Relaxed structures from a DFT study of interstitial C in ZrO2 (Pca21)

They can include metastable forms and reference structures, such as a clean host or a free molecule. Learned potentials proposed many of the starting structures, and made any amorphous part.

A periodic cell (CO64Zr32, charge +2), relaxed in r2SCAN:
97
Lattice="10.5722 0 0 5.2861 -10.1442 0 5.2861 0 -10.1948" pbc="T T T"
Zr 10.659 -3.86 -10.178
Zr 8.115 -1.191 -10.185
Zr 16.055 -9.063 -10.138
Zr 10.675 -8.99 -10.12
C 14.169 -7.981 -10.052
O 19.924 -9.978 -8.909
O 17.29 -5.274 -8.928
O 11.966 -5.221 -8.877
O 9.353 -4.934 -8.914
O 14.612 -4.849 -8.925
O 6.707 -0.222 -8.906
O 12.01 -0.2 -8.897
O 14.647 -10.108 -8.824
O 13.907 -7.374 -8.756
O 8.644 -7.307 -8.387
O 5.99 -2.914 -8.351
O 11.265 -2.885 -8.371
O 8.646 -2.281 -8.413
O 11.297 -7.98 -8.348
O 16.545 -7.959 -8.349
O 13.902 -2.178 -8.343
Zr 15.746 -6.228 -7.662
Zr 13.02 -9.075 -7.599
Zr 18.326 -8.97 -7.621
Zr 10.397 -6.285 -7.626
Zr 7.778 -3.914 -7.639
Zr 13.03 -3.842 -7.599
Zr 5.105 -1.227 -7.644
Zr 10.412 -1.236 -7.585
O 9.141 -9.966 -6.37
O 6.481 -5.289 -6.375
O 11.776 -5.267 -6.353
O 9.128 -4.92 -6.365
O 14.418 -4.922 -6.393
O 6.497 -0.209 -6.372
O 14.401 -9.988 -6.312
O 11.761 -0.178 -6.343
O 15.089 -7.314 -5.951
O 12.485 -7.95 -5.878
O 7.199 -7.965 -5.789
O 9.84 -7.275 -5.808
O 7.21 -2.91 -5.801
O 12.469 -2.872 -5.818
O 4.548 -2.21 -5.833
O 9.822 -2.224 -5.8
Zr 10.733 -8.957 -5.111
Zr 15.988 -8.96 -5.083
Zr 8.076 -6.272 -5.077
Zr 13.362 -6.267 -5.113
Zr 5.428 -3.897 -5.112
Zr 10.712 -3.904 -5.092
Zr 8.074 -1.211 -5.061
Zr 13.363 -1.181 -5.106
O 14.648 -9.965 -3.788
O 9.332 -9.938 -3.844
O 6.684 -5.264 -3.832
O 11.979 -5.268 -3.82
O 9.335 -4.887 -3.835
O 14.613 -4.889 -3.843
O 6.692 -0.168 -3.828
O 11.987 -0.207 -3.814
O 11.279 -7.936 -3.278
O 13.947 -7.297 -3.32
O 5.991 -2.871 -3.297
O 11.261 -2.888 -3.258
O 3.351 -2.19 -3.297
O 6.035 -7.947 -3.241
O 8.659 -7.244 -3.209
O 8.638 -2.157 -3.227
Zr 7.808 -9.007 -2.618
Zr 5.095 -6.26 -2.583
Zr 10.436 -6.213 -2.598
Zr 13.047 -3.881 -2.565
Zr 7.735 -3.842 -2.612
Zr 5.117 -1.169 -2.578
Zr 13.049 -8.978 -2.539
Zr 10.436 -1.159 -2.515
O 9.164 -10.007 -1.315
O 11.782 -5.268 -1.268
O 6.466 -5.229 -1.304
O 3.836 -4.912 -1.278
O 9.203 -4.748 -1.336
O 6.531 -0.268 -1.281
O 1.232 -0.055 -1.253
O 14.423 -9.95 -1.249
O 1.933 -2.855 -0.751
O 4.576 -2.2 -0.758
O 12.492 -7.961 -0.745
O 4.673 -7.274 -0.725
O 7.249 -2.969 -0.671
O 9.903 -2.13 -0.667
O 7.643 -7.918 -0.561
O 9.831 -7.119 -0.546
Zr 8.011 -5.825 -0.054
Zr 13.378 -6.284 -0.006
Zr 10.777 -3.849 -0.013
Zr 8.083 -1.212 -0.009

A periodic cell (CO64Zr32, charge +4), relaxed in r2SCAN:
97
Lattice="10.5722 0 0 5.2861 -10.1442 0 5.2861 0 -10.1948" pbc="T T T"
O 14.583 -4.997 -8.993
O 14.657 -9.95 -8.868
O 19.923 -9.893 -8.926
O 12 -5.761 -8.867
O 17.284 -5.233 -8.904
O 9.321 -4.825 -8.901
O 11.985 -0.217 -8.92
O 6.676 -0.127 -8.915
C 12.313 -6.964 -8.512
O 16.495 -7.931 -8.402
O 8.628 -7.272 -8.365
O 13.547 -7.318 -8.427
O 11.312 -3.054 -8.396
O 5.964 -2.869 -8.376
O 13.909 -2.164 -8.403
O 8.636 -2.145 -8.373
O 11.376 -7.813 -8.264
Zr 5.076 -1.165 -7.677
Zr 18.29 -8.973 -7.645
Zr 15.766 -6.197 -7.623
Zr 7.71 -3.81 -7.648
Zr 10.458 -1.273 -7.646
Zr 13.134 -9.279 -7.483
Zr 10.084 -6.119 -7.458
Zr 13.113 -3.776 -7.53
O 9.154 -9.93 -6.379
O 11.731 -5.243 -6.415
O 14.404 -4.94 -6.38
O 6.513 -0.257 -6.363
O 11.784 -0.189 -6.368
O 14.478 -10.108 -6.303
O 6.435 -5.246 -6.339
O 8.995 -4.883 -6.312
O 15.064 -7.365 -5.982
O 12.494 -8 -5.878
O 9.851 -2.277 -5.867
O 4.515 -2.215 -5.902
O 7.181 -7.935 -5.848
O 7.186 -2.888 -5.803
O 12.503 -2.844 -5.836
O 9.786 -7.252 -5.737
Zr 10.742 -8.959 -5.096
Zr 16.018 -8.959 -5.086
Zr 13.374 -6.307 -5.1
Zr 10.732 -3.889 -5.065
Zr 5.402 -3.849 -5.078
Zr 13.382 -1.129 -5.088
Zr 7.993 -6.285 -4.976
Zr 8.095 -1.271 -5.014
O 9.361 -4.891 -3.851
O 14.656 -9.964 -3.803
O 9.343 -9.903 -3.815
O 6.673 -5.212 -3.78
O 12.031 -5.248 -3.843
O 14.636 -4.893 -3.823
O 6.704 -0.172 -3.829
O 12.006 -0.162 -3.81
O 6.038 -7.897 -3.327
O 11.316 -7.927 -3.331
O 13.973 -7.281 -3.323
O 11.313 -2.878 -3.288
O 6.014 -2.82 -3.297
O 3.388 -2.175 -3.309
O 8.684 -2.189 -3.252
O 8.615 -7.169 -3.117
Zr 13.065 -8.952 -2.571
Zr 10.504 -6.215 -2.621
Zr 13.082 -3.864 -2.564
Zr 7.745 -3.839 -2.574
Zr 10.453 -1.184 -2.558
Zr 5.124 -1.129 -2.572
Zr 7.77 -8.936 -2.529
Zr 5.122 -6.245 -2.538
O 9.26 -4.762 -1.381
O 14.464 -9.934 -1.291
O 11.831 -5.25 -1.278
O 3.883 -4.87 -1.27
O 1.239 -0.163 -1.283
O 6.532 -0.187 -1.285
O 9.162 -9.927 -1.248
O 6.548 -5.221 -1.24
O 9.911 -7.247 -0.753
O 12.514 -7.951 -0.741
O 7.188 -7.913 -0.696
O 4.576 -7.253 -0.718
O 1.948 -2.852 -0.73
O 7.208 -2.87 -0.732
O 4.566 -2.159 -0.743
O 9.889 -2.139 -0.698
Zr 8.266 -6.181 -0.348
Zr 5.39 -9.001 -0.106
Zr 5.387 -3.809 -0.067
Zr 10.767 -8.983 -0.01
Zr 13.367 -6.243 -0.013
Zr 10.761 -3.857 -0.023
Zr 8.099 -1.174 -0.042
Zr 2.793 -1.145 -0.007

A periodic cell (CO64Zr32), relaxed in r2SCAN:
97
Lattice="10.5722 0 0 5.2861 -10.1442 0 5.2861 0 -10.1948" pbc="T T T"
Zr 10.747 -8.955 -10.186
Zr 13.296 -6.146 -10.172
Zr 10.697 -3.883 -10.189
C 15.473 -6.93 -10.067
Zr 16.115 -9.055 -10.027
O 14.625 -9.985 -8.881
O 19.95 -9.955 -8.905
O 11.94 -5.25 -8.912
O 17.261 -5.273 -8.925
O 9.325 -4.899 -8.93
O 14.514 -4.707 -8.886
O 6.716 -0.198 -8.902
O 12.022 -0.243 -8.882
O 11.281 -7.959 -8.356
O 13.895 -7.266 -8.423
O 5.985 -2.895 -8.381
O 8.636 -2.21 -8.365
O 8.609 -7.266 -8.343
O 11.254 -2.895 -8.336
O 13.895 -2.128 -8.309
O 16.561 -8.158 -8.022
Zr 15.681 -6.308 -7.732
Zr 7.75 -3.895 -7.655
Zr 13.042 -8.993 -7.635
Zr 18.388 -8.992 -7.58
Zr 10.393 -6.261 -7.646
Zr 13.041 -3.858 -7.628
Zr 5.125 -1.208 -7.64
Zr 10.405 -1.197 -7.606
O 6.498 -5.303 -6.398
O 11.795 -5.265 -6.382
O 9.149 -4.886 -6.397
O 14.445 -4.926 -6.388
O 6.514 -0.2 -6.356
O 9.184 -9.973 -6.323
O 14.428 -9.97 -6.347
O 11.818 -0.253 -6.317
O 12.509 -7.96 -5.838
O 15.145 -7.275 -5.819
O 9.877 -7.247 -5.81
O 7.22 -2.903 -5.818
O 12.521 -2.898 -5.77
O 4.576 -2.217 -5.813
O 9.851 -2.187 -5.803
O 7.287 -8.024 -5.706
Zr 10.745 -8.956 -5.088
Zr 16.037 -8.963 -5.11
Zr 8.067 -6.258 -5.128
Zr 13.397 -6.273 -5.118
Zr 5.441 -3.922 -5.122
Zr 10.74 -3.874 -5.139
Zr 8.081 -1.189 -5.077
Zr 13.391 -1.188 -5.066
O 11.982 -5.247 -3.855
O 9.319 -4.838 -3.885
O 9.367 -9.951 -3.79
O 14.649 -9.956 -3.811
O 6.7 -5.264 -3.83
O 14.63 -4.888 -3.829
O 6.713 -0.169 -3.806
O 12.01 -0.195 -3.779
O 5.988 -7.962 -3.252
O 11.304 -7.922 -3.296
O 13.915 -7.258 -3.256
O 8.646 -7.245 -3.307
O 5.986 -2.873 -3.279
O 11.258 -2.9 -3.265
O 3.348 -2.195 -3.241
O 8.622 -2.171 -3.244
Zr 10.405 -6.184 -2.73
Zr 5.116 -6.264 -2.558
Zr 7.731 -3.868 -2.562
Zr 13.042 -3.882 -2.557
Zr 13.055 -8.965 -2.527
Zr 7.78 -8.946 -2.532
Zr 5.125 -1.168 -2.523
Zr 10.419 -1.179 -2.542
O 14.455 -9.961 -1.261
O 11.754 -5.347 -1.294
O 6.462 -5.223 -1.285
O 3.833 -4.89 -1.278
O 9.144 -4.931 -1.333
O 6.549 -0.23 -1.259
O 9.124 -10.006 -1.248
O 1.216 -0.185 -1.246
O 9.833 -7.481 -0.991
O 12.538 -8.007 -0.655
O 7.237 -7.918 -0.714
O 4.582 -7.254 -0.712
O 1.916 -2.926 -0.725
O 7.228 -2.911 -0.691
O 4.574 -2.197 -0.71
O 9.862 -2.22 -0.714
Zr 13.383 -6.27 -0.008
Zr 10.695 -3.955 -0.012
Zr 2.786 -1.212 -0.001
Zr 8.125 -1.207 0

A periodic cell (CO64Zr32, charge -2), relaxed in r2SCAN:
97
Lattice="10.5722 0 0 5.2861 -10.1442 0 5.2861 0 -10.1948" pbc="T T T"
Zr 10.73 -3.867 -10.191
Zr 13.111 -6.549 -9.845
O 14.604 -9.939 -8.953
O 19.908 -9.917 -8.994
O 6.664 -0.249 -8.963
O 11.982 -0.171 -8.951
O 17.28 -5.253 -8.92
O 12.003 -5.079 -8.872
O 9.342 -4.864 -8.935
O 14.619 -4.923 -8.896
C 11.5 -7.748 -8.839
O 16.577 -7.956 -8.364
O 8.629 -7.22 -8.354
O 11.29 -2.821 -8.353
O 8.633 -2.17 -8.37
O 13.93 -2.147 -8.378
O 5.968 -2.902 -8.329
O 14.005 -7.259 -8.076
Zr 18.368 -8.951 -7.697
Zr 7.768 -3.872 -7.666
Zr 10.415 -1.152 -7.671
Zr 5.138 -1.133 -7.702
Zr 13.014 -9.01 -7.605
O 11.022 -8.277 -7.57
Zr 10.443 -6.243 -7.619
Zr 15.751 -6.227 -7.631
Zr 13.106 -3.838 -7.63
O 9.178 -9.952 -6.407
O 14.49 -9.955 -6.388
O 11.851 -5.288 -6.355
O 6.552 -5.247 -6.356
O 9.177 -4.826 -6.374
O 14.488 -4.84 -6.352
O 6.575 -0.284 -6.353
O 11.84 -0.196 -6.421
O 7.277 -7.97 -5.835
O 7.254 -2.902 -5.798
O 12.523 -2.895 -5.798
O 4.594 -2.184 -5.835
O 9.902 -2.175 -5.801
O 15.248 -7.191 -5.733
O 9.898 -7.142 -5.654
O 12.642 -8.049 -5.611
Zr 10.773 -8.916 -5.156
Zr 16.039 -8.961 -5.149
Zr 8.106 -6.237 -5.099
Zr 13.427 -6.245 -5.093
Zr 5.473 -3.866 -5.091
Zr 10.748 -3.913 -5.099
Zr 8.117 -1.194 -5.098
Zr 13.407 -1.182 -5.142
O 9.375 -9.955 -3.884
O 14.646 -9.964 -3.855
O 11.99 -0.212 -3.893
O 6.725 -5.26 -3.793
O 12.004 -5.263 -3.809
O 9.353 -4.886 -3.817
O 14.657 -4.875 -3.809
O 6.711 -0.184 -3.829
O 5.969 -7.987 -3.345
O 8.616 -7.251 -3.277
O 13.904 -7.223 -3.262
O 5.988 -2.874 -3.268
O 11.273 -2.908 -3.265
O 3.339 -2.181 -3.278
O 8.625 -2.22 -3.265
O 11.223 -7.974 -3.21
Zr 7.772 -8.979 -2.653
Zr 13.025 -8.923 -2.591
Zr 5.146 -6.276 -2.554
Zr 5.13 -1.168 -2.582
Zr 10.384 -1.221 -2.598
Zr 10.335 -6.253 -2.49
Zr 7.774 -3.935 -2.49
Zr 13.053 -3.897 -2.549
O 14.374 -10.008 -1.359
O 1.265 -0.27 -1.367
O 9.134 -9.945 -1.317
O 11.793 -5.293 -1.259
O 3.854 -4.878 -1.271
O 9.204 -4.804 -1.288
O 6.478 -0.178 -1.291
O 6.45 -5.255 -1.223
O 7.131 -7.933 -1.004
O 4.467 -7.326 -0.87
O 12.465 -7.95 -0.721
O 1.933 -2.917 -0.703
O 7.21 -2.858 -0.726
O 4.571 -2.171 -0.736
O 9.881 -2.16 -0.703
O 9.746 -7.261 -0.619
Zr 5.458 -9.011 -0.204
Zr 10.711 -8.94 -0.027
Zr 13.395 -6.256 -0.013
Zr 10.687 -3.926 -0.007
Zr 2.8 -1.19 -0.044
Zr 8.076 -1.161 -0.034

A periodic cell (CO64Zr32, charge -1, atomic moments summing to 0.7 μB), relaxed in r2SCAN:
97
Lattice="10.5722 0 0 5.2861 -10.1442 0 5.2861 0 -10.1948" pbc="T T T"
Zr 10.739 -8.963 -10.189
Zr 13.372 -6.21 -10.133
Zr 16.077 -8.98 -10.046
C 15.517 -6.879 -10.044
O 19.927 -9.952 -8.912
O 14.598 -9.94 -8.884
O 11.941 -5.259 -8.933
O 17.287 -5.227 -8.932
O 9.327 -4.896 -8.938
O 14.511 -4.681 -8.883
O 6.695 -0.203 -8.91
O 11.998 -0.222 -8.899
O 5.981 -2.888 -8.373
O 8.63 -2.186 -8.363
O 11.231 -7.988 -8.335
O 8.574 -7.256 -8.339
O 11.249 -2.89 -8.343
O 13.874 -2.115 -8.301
O 13.769 -7.166 -8.17
O 16.529 -8.169 -8.003
Zr 15.654 -6.326 -7.751
Zr 10.39 -6.257 -7.667
Zr 7.752 -3.884 -7.661
Zr 5.118 -1.21 -7.652
Zr 13.023 -8.983 -7.621
Zr 18.373 -8.998 -7.588
Zr 13.031 -3.868 -7.642
Zr 10.4 -1.173 -7.634
O 6.499 -5.307 -6.414
O 11.791 -5.269 -6.398
O 9.151 -4.884 -6.409
O 14.45 -4.906 -6.383
O 6.509 -0.207 -6.361
O 9.174 -9.973 -6.329
O 14.432 -9.965 -6.345
O 11.815 -0.259 -6.323
O 12.512 -7.994 -5.784
O 15.178 -7.258 -5.761
O 9.88 -7.246 -5.818
O 7.224 -2.909 -5.81
O 12.522 -2.904 -5.773
O 4.582 -2.21 -5.807
O 9.854 -2.189 -5.822
O 7.289 -8.032 -5.706
Zr 10.74 -8.962 -5.088
Zr 16.045 -8.969 -5.098
Zr 8.068 -6.257 -5.147
Zr 13.408 -6.282 -5.136
Zr 5.442 -3.931 -5.134
Zr 10.739 -3.88 -5.148
Zr 8.086 -1.194 -5.081
Zr 13.392 -1.195 -5.065
O 11.994 -5.251 -3.882
O 9.315 -4.843 -3.893
O 9.373 -9.959 -3.786
O 14.657 -9.97 -3.809
O 6.697 -5.276 -3.843
O 14.632 -4.889 -3.83
O 6.713 -0.188 -3.814
O 12.022 -0.193 -3.78
O 11.31 -7.936 -3.313
O 8.641 -7.254 -3.328
O 5.983 -2.89 -3.272
O 11.261 -2.904 -3.277
O 5.994 -7.976 -3.215
O 13.917 -7.26 -3.249
O 3.348 -2.195 -3.242
O 8.625 -2.181 -3.248
Zr 10.416 -6.2 -2.736
Zr 5.116 -6.265 -2.554
Zr 7.74 -3.892 -2.562
Zr 13.048 -3.897 -2.566
Zr 13.054 -8.975 -2.538
Zr 7.8 -8.946 -2.523
Zr 5.136 -1.181 -2.516
Zr 10.421 -1.198 -2.53
O 14.458 -9.971 -1.267
O 11.795 -5.322 -1.342
O 6.488 -5.244 -1.296
O 3.847 -4.892 -1.281
O 9.158 -4.914 -1.331
O 1.22 -0.19 -1.253
O 6.545 -0.225 -1.27
O 9.131 -10.004 -1.247
O 9.877 -7.407 -1.058
O 12.577 -8.03 -0.674
O 4.597 -7.246 -0.693
O 1.914 -2.915 -0.735
O 7.222 -2.907 -0.703
O 4.573 -2.202 -0.702
O 9.859 -2.223 -0.705
O 7.267 -7.962 -0.648
Zr 13.353 -6.274 -0.018
Zr 10.7 -3.992 -0.023
Zr 5.428 -3.905 -0.009
Zr 2.782 -1.208 -0.005
Zr 8.108 -1.202 -0.005

A periodic cell (CO64Zr32, charge +1, atomic moments summing to 0.7 μB), relaxed in r2SCAN:
97
Lattice="10.5722 0 0 5.2861 -10.1442 0 5.2861 0 -10.1948" pbc="T T T"
Zr 10.746 -8.964 -10.184
Zr 18.673 -6.278 -10.191
Zr 13.206 -6.133 -10.16
Zr 10.672 -3.865 -10.175
Zr 15.999 -3.938 -10.192
Zr 8.077 -1.203 -10.192
Zr 16.143 -9.202 -10.069
C 15.54 -6.893 -10.071
O 14.64 -10.003 -8.878
O 19.955 -9.967 -8.906
O 17.282 -5.265 -8.913
O 11.927 -5.238 -8.894
O 9.327 -4.911 -8.922
O 14.53 -4.769 -8.897
O 12.028 -0.284 -8.885
O 6.726 -0.188 -8.9
O 13.91 -7.274 -8.459
O 11.295 -7.942 -8.374
O 5.984 -2.895 -8.383
O 8.635 -2.217 -8.376
O 8.626 -7.276 -8.346
O 11.25 -2.902 -8.323
O 13.919 -2.155 -8.323
O 16.563 -8.132 -8.14
Zr 15.686 -6.284 -7.722
Zr 13.051 -8.981 -7.633
Zr 18.376 -8.987 -7.596
Zr 10.387 -6.262 -7.628
Zr 7.754 -3.896 -7.644
Zr 13.046 -3.858 -7.625
Zr 5.137 -1.202 -7.627
Zr 10.395 -1.215 -7.587
O 6.492 -5.295 -6.385
O 11.799 -5.263 -6.374
O 9.143 -4.887 -6.385
O 14.447 -4.914 -6.387
O 9.173 -9.965 -6.331
O 14.417 -9.972 -6.345
O 6.506 -0.186 -6.349
O 11.804 -0.226 -6.331
O 15.133 -7.283 -5.859
O 7.259 -7.998 -5.75
O 12.497 -7.95 -5.844
O 9.869 -7.241 -5.791
O 7.21 -2.891 -5.818
O 12.511 -2.883 -5.79
O 4.572 -2.205 -5.803
O 9.839 -2.185 -5.79
Zr 10.738 -8.95 -5.081
Zr 16.022 -8.961 -5.109
Zr 8.057 -6.252 -5.115
Zr 13.395 -6.265 -5.125
Zr 5.444 -3.913 -5.114
Zr 10.741 -3.874 -5.136
Zr 8.066 -1.184 -5.07
Zr 13.382 -1.177 -5.078
O 11.986 -5.246 -3.855
O 9.318 -4.824 -3.876
O 9.351 -9.95 -3.796
O 14.641 -9.952 -3.809
O 6.7 -5.261 -3.811
O 14.628 -4.888 -3.827
O 6.705 -0.16 -3.797
O 11.998 -0.191 -3.792
O 5.997 -7.953 -3.27
O 11.3 -7.924 -3.27
O 13.917 -7.266 -3.272
O 8.658 -7.243 -3.285
O 5.991 -2.876 -3.27
O 11.266 -2.896 -3.267
O 3.349 -2.188 -3.243
O 8.62 -2.167 -3.232
Zr 10.419 -6.163 -2.74
Zr 7.772 -8.947 -2.55
Zr 5.105 -6.261 -2.561
Zr 13.045 -3.879 -2.553
Zr 5.119 -1.179 -2.552
Zr 10.422 -1.175 -2.555
Zr 13.065 -8.962 -2.528
Zr 7.742 -3.868 -2.547
O 14.464 -9.966 -1.258
O 11.745 -5.339 -1.284
O 6.431 -5.227 -1.264
O 9.121 -4.983 -1.313
O 3.821 -4.895 -1.27
O 6.572 -0.28 -1.259
O 1.237 -0.181 -1.252
O 9.176 -9.96 -1.237
O 9.862 -7.441 -0.923
O 7.247 -7.905 -0.734
O 4.564 -7.276 -0.725
O 1.924 -2.92 -0.72
O 7.234 -2.94 -0.665
O 4.575 -2.177 -0.718
O 9.874 -2.234 -0.731
O 12.491 -8.022 -0.645
Zr 8.154 -1.237 -0.003

A periodic cell (CO64Zr32, charge +3, atomic moments summing to 0.7 μB), relaxed in r2SCAN:
97
Lattice="10.5722 0 0 5.2861 -10.1442 0 5.2861 0 -10.1948" pbc="T T T"
O 14.611 -4.971 -8.989
O 14.646 -9.941 -8.882
O 19.928 -9.907 -8.927
O 17.285 -5.243 -8.901
O 9.326 -4.836 -8.901
O 11.987 -0.209 -8.922
O 6.679 -0.113 -8.92
C 12.358 -6.844 -8.697
O 12.013 -5.517 -8.721
O 16.489 -7.931 -8.391
O 11.396 -7.725 -8.396
O 11.287 -3.004 -8.39
O 5.97 -2.865 -8.377
O 13.907 -2.176 -8.386
O 8.627 -2.147 -8.365
O 8.636 -7.266 -8.347
O 13.611 -7.215 -8.337
Zr 7.714 -3.828 -7.652
Zr 5.082 -1.172 -7.67
Zr 18.295 -8.966 -7.647
Zr 15.736 -6.194 -7.627
Zr 13.084 -3.824 -7.568
Zr 10.441 -1.249 -7.65
Zr 13.111 -9.194 -7.517
Zr 10.15 -6.123 -7.464
O 9.142 -9.935 -6.383
O 14.397 -4.917 -6.373
O 6.507 -0.221 -6.376
O 11.775 -0.182 -6.376
O 14.454 -10.062 -6.327
O 6.435 -5.241 -6.345
O 11.723 -5.242 -6.316
O 9.014 -4.878 -6.319
O 12.473 -7.978 -5.875
O 15.079 -7.329 -5.926
O 4.541 -2.192 -5.87
O 9.855 -2.24 -5.851
O 7.183 -7.942 -5.84
O 7.186 -2.883 -5.81
O 12.503 -2.849 -5.841
O 9.789 -7.26 -5.749
Zr 10.735 -8.962 -5.096
Zr 16.01 -8.957 -5.094
Zr 13.361 -6.288 -5.096
Zr 5.404 -3.855 -5.076
Zr 13.375 -1.149 -5.102
Zr 8.005 -6.278 -5.003
Zr 10.731 -3.868 -5.046
Zr 8.088 -1.25 -5.043
O 14.642 -9.965 -3.813
O 9.345 -9.926 -3.823
O 6.682 -5.227 -3.788
O 12.032 -5.244 -3.805
O 9.358 -4.896 -3.848
O 14.639 -4.899 -3.818
O 6.701 -0.181 -3.831
O 11.992 -0.184 -3.827
O 6.023 -7.925 -3.32
O 11.312 -7.938 -3.32
O 13.952 -7.28 -3.305
O 11.309 -2.883 -3.264
O 6.006 -2.847 -3.281
O 3.378 -2.184 -3.304
O 8.672 -2.2 -3.271
O 8.618 -7.195 -3.151
Zr 7.773 -8.97 -2.563
Zr 13.062 -8.961 -2.567
Zr 10.496 -6.217 -2.617
Zr 7.756 -3.86 -2.566
Zr 5.123 -1.152 -2.573
Zr 10.434 -1.186 -2.563
Zr 5.123 -6.259 -2.546
Zr 13.088 -3.872 -2.543
O 9.248 -4.783 -1.371
O 9.164 -9.957 -1.26
O 14.46 -9.949 -1.291
O 11.827 -5.265 -1.262
O 3.884 -4.889 -1.263
O 1.234 -0.202 -1.29
O 6.531 -0.204 -1.286
O 6.54 -5.259 -1.241
O 7.211 -7.991 -0.764
O 9.926 -7.273 -0.777
O 12.524 -7.97 -0.722
O 4.58 -7.267 -0.725
O 1.951 -2.872 -0.714
O 7.212 -2.889 -0.722
O 4.565 -2.187 -0.741
O 9.878 -2.156 -0.705
Zr 8.243 -6.269 -0.331
Zr 5.408 -9.007 -0.1
Zr 5.405 -3.839 -0.054
Zr 10.768 -8.998 -0.012
Zr 13.373 -6.255 0
Zr 10.746 -3.88 -0.017
Zr 2.792 -1.162 -0.004
Zr 8.101 -1.186 -0.03

A periodic cell (CO64Zr32, charge +4), relaxed in r2SCAN:
97
Lattice="10.5722 0 0 5.2861 -10.1442 0 5.2861 0 -10.1948" pbc="T T T"
Zr 15.955 -9.029 -10.185
Zr 13.419 -6.201 -10.176
Zr 11.12 -9.037 -10.082
Zr 18.584 -6.061 -10.083
Zr 13.2 -1.378 -10.039
O 19.552 -9.348 -9.376
O 14.639 -9.96 -8.914
O 11.979 -5.231 -8.924
O 17.212 -5.177 -8.904
O 9.342 -4.839 -8.945
O 14.616 -4.823 -8.923
O 6.769 -0.207 -8.852
O 11.949 -0.14 -8.885
O 11.453 -2.739 -8.57
O 6.039 -2.86 -8.502
O 16.543 -7.899 -8.405
O 13.92 -7.216 -8.356
O 8.708 -2.218 -8.407
O 11.323 -7.955 -8.303
O 14.038 -2.072 -8.311
O 8.523 -7.064 -8.192
Zr 7.77 -3.866 -7.651
Zr 10.427 -1.18 -7.651
Zr 13.119 -8.915 -7.559
Zr 18.25 -8.85 -7.592
Zr 10.391 -6.24 -7.643
Zr 15.674 -6.221 -7.639
Zr 13.043 -3.874 -7.642
Zr 5.335 -1.438 -7.323
O 9.192 -9.996 -6.553
O 6.53 -5.231 -6.362
O 11.797 -5.236 -6.387
O 14.432 -4.855 -6.36
O 9.155 -4.836 -6.37
O 6.553 -0.108 -6.351
O 11.766 -0.144 -6.356
O 14.459 -9.961 -6.348
O 6.983 -2.697 -6.054
O 12.429 -2.834 -5.887
O 9.8 -2.232 -5.876
O 9.864 -7.232 -5.824
O 15.143 -7.242 -5.819
O 7.197 -7.968 -5.74
O 12.519 -7.97 -5.723
O 4.492 -2.231 -5.677
Zr 10.667 -8.953 -5.159
Zr 15.982 -8.949 -5.059
Zr 8.101 -6.249 -5.124
Zr 13.358 -6.24 -5.092
Zr 5.423 -3.964 -5.065
Zr 10.715 -3.904 -5.11
Zr 8.11 -1.202 -5.129
Zr 13.311 -1.145 -5.146
O 9.294 -9.948 -3.894
O 6.614 -0.265 -3.9
O 14.576 -10.007 -3.812
O 6.662 -5.309 -3.836
O 11.972 -5.254 -3.819
O 9.316 -4.895 -3.838
O 14.615 -4.907 -3.812
O 11.951 -0.206 -3.823
O 11.237 -7.975 -3.261
O 8.621 -7.261 -3.272
O 13.916 -7.281 -3.259
O 6 -2.925 -3.298
O 11.258 -2.898 -3.261
O 3.299 -2.186 -3.273
O 8.637 -2.238 -3.339
O 5.962 -8.003 -3.196
Zr 12.935 -9.017 -2.79
Zr 7.784 -8.989 -2.6
Zr 5.12 -6.272 -2.611
Zr 10.379 -6.25 -2.562
Zr 7.756 -3.926 -2.602
Zr 13.059 -3.9 -2.559
Zr 5.087 -1.208 -2.607
Zr 10.417 -1.244 -2.575
O 9.151 -9.979 -1.292
O 14.405 -9.573 -1.336
O 6.485 -5.352 -1.275
O 11.791 -5.303 -1.252
O 3.881 -4.995 -1.27
O 9.155 -4.867 -1.284
O 1.277 -0.26 -1.269
O 6.509 -0.171 -1.314
O 7.216 -2.959 -0.795
O 4.57 -2.24 -0.79
O 7.265 -7.937 -0.718
O 9.938 -7.266 -0.709
O 1.917 -2.929 -0.747
O 9.773 -2.039 -0.725
O 12.781 -8.107 -0.565
O 4.365 -7.529 -0.466
C 14.045 -8.644 -0.369
Zr 5.46 -3.928 -0.055
Zr 10.695 -3.829 -0.056
Zr 2.849 -1.26 -0.022
